Relaxed structures: NiAu

Films of NiAu were cut with (001), (100), (110) or (101) faces. Each has the bulk's composition, and bare surfaces. Indices refer to the conventional cell of the ordered crystal (P4/nmm). On the tetragonal axes of the simpler crystal in which Ni and Au aren't told apart, (001) is of the type {001}, (100) is of the type {100}, (110) is of the type {110} and (101) is of the type {201}. The in-plane lattice was held at the bulk's, and all atoms relaxed.

NiAu (P4/nmm), spin-polarized, relaxed in r2SCAN:
{"group": "P4/nmm", "origin": 2, "cell": {"a": 2.824, "c": 7.062}, "sites": [["Au", "2c", 0.25, 0.25, 0.3439], ["Ni", "2c", 0.25, 0.25, 0.907]]}

The (001) surface of NiAu (P4/nmm), 13.9 Å film, spin-polarized, relaxed in r2SCAN:
8
Lattice="2.8243 0 0 0 2.8243 0 0 0 24.7263" pbc="T T F"
Au 1.412 0 6.417
Ni 0 1.412 8.165
Ni 1.412 0 9.496
Au 0 1.412 11.261
Au 1.412 0 13.465
Ni 0 1.412 15.23
Ni 1.412 0 16.561
Au 0 1.412 18.309

The (100) surface of NiAu (P4/nmm), 11.3 Å film, spin-polarized, relaxed in r2SCAN:
16
Lattice="2.8243 0 0 0 7.0619 0 0 0 22.8438" pbc="T T F"
Au 1.412 4.702 6.422
Ni 1.412 0.279 6.648
Au 0 2.363 7.39
Ni 0 6.157 8.091
Ni 1.412 0.707 9.095
Au 1.412 4.347 9.391
Ni 0 6.481 10.59
Au 0 2.223 10.677
Au 1.412 4.839 12.167
Ni 1.412 0.581 12.254
Au 0 2.715 13.453
Ni 0 6.355 13.749
Ni 1.412 0.905 14.753
Au 1.412 4.699 15.453
Ni 0 6.783 16.195
Au 0 2.36 16.421

The (100) surface of NiAu (P4/nmm), 11.3 Å film, spin-polarized, relaxed in PBEsol:
16
Lattice="2.8125 0 0 0 6.9364 0 0 0 22.8438" pbc="T T F"
Au 1.406 4.727 6.462
Ni 1.406 0.416 6.732
Au 0 2.453 7.49
Ni 0 6.12 8.15
Ni 1.406 0.794 9.138
Au 1.406 4.293 9.353
Ni 0 6.355 10.618
Au 0 2.263 10.738
Au 1.406 4.673 12.106
Ni 1.406 0.581 12.226
Au 0 2.643 13.491
Ni 0 6.143 13.706
Ni 1.406 0.816 14.694
Au 1.406 4.483 15.354
Ni 0 6.521 16.112
Au 0 2.21 16.382

The (110) surface of NiAu (P4/nmm), 8.0 Å film, spin-polarized, relaxed in r2SCAN:
16
Lattice="7.0619 0 0 0 3.9941 0 0 0 18.9662" pbc="T T F"
Au 4.77 0.999 6.399
Au 2.291 2.996 6.399
Ni 0.614 0.999 6.635
Ni 6.448 2.996 6.635
Au 2.516 0.999 8.429
Au 4.546 2.996 8.429
Ni 6.348 0.999 8.561
Ni 0.714 2.996 8.561
Ni 0.714 0.999 10.405
Ni 6.348 2.996 10.405
Au 4.546 0.999 10.538
Au 2.516 2.996 10.538
Ni 6.448 0.999 12.332
Ni 0.614 2.996 12.332
Au 2.291 0.999 12.568
Au 4.77 2.996 12.568

The (110) surface of NiAu (P4/nmm), 8.0 Å film, spin-polarized, relaxed in PBEsol:
16
Lattice="6.9364 0 0 0 3.9774 0 0 0 18.9662" pbc="T T F"
Au 4.599 0.994 6.426
Au 2.338 2.983 6.426
Ni 0.623 0.994 6.663
Ni 6.313 2.983 6.663
Au 2.463 0.994 8.449
Au 4.474 2.983 8.449
Ni 6.224 0.994 8.538
Ni 0.713 2.983 8.538
Ni 0.713 0.994 10.428
Ni 6.224 2.983 10.428
Au 4.474 0.994 10.517
Au 2.463 2.983 10.517
Ni 6.313 0.994 12.304
Ni 0.623 2.983 12.304
Au 2.338 0.994 12.541
Au 4.599 2.983 12.541

The (101) surface of NiAu (P4/nmm), 10.4 Å film, spin-polarized, relaxed in r2SCAN:
16
Lattice="7.6056 0 0 0 2.8243 0 0 0 22.6106" pbc="T T F"
Ni 5.679 1.412 6.807
Au 3.462 0 7.008
Au 0.895 1.412 7.27
Ni 6.56 0 8.43
Ni 4.743 1.412 9.12
Au 2.618 0 9.725
Au 0.164 1.412 10.238
Ni 5.564 0 10.897
Ni 3.741 1.412 11.714
Au 1.534 0 12.373
Au 6.687 1.412 12.886
Ni 4.561 0 13.491
Ni 2.745 1.412 14.181
Au 0.804 0 15.34
Au 5.842 1.412 15.602
Ni 3.625 0 15.803

The (101) surface of NiAu (P4/nmm), 10.4 Å film, spin-polarized, relaxed in PBEsol:
16
Lattice="7.4849 0 0 0 2.8125 0 0 0 22.6106" pbc="T T F"
Ni 5.62 1.406 6.841
Au 3.454 0 7.04
Au 0.989 1.406 7.401
Ni 6.528 0 8.452
Ni 4.701 1.406 9.089
Au 2.59 0 9.718
Au 0.162 1.406 10.274
Ni 5.46 0 10.9
Ni 3.697 1.406 11.711
Au 1.51 0 12.336
Au 6.566 1.406 12.893
Ni 4.456 0 13.522
Ni 2.629 1.406 14.159
Au 0.682 0 15.209
Au 5.703 1.406 15.571
Ni 3.537 0 15.769
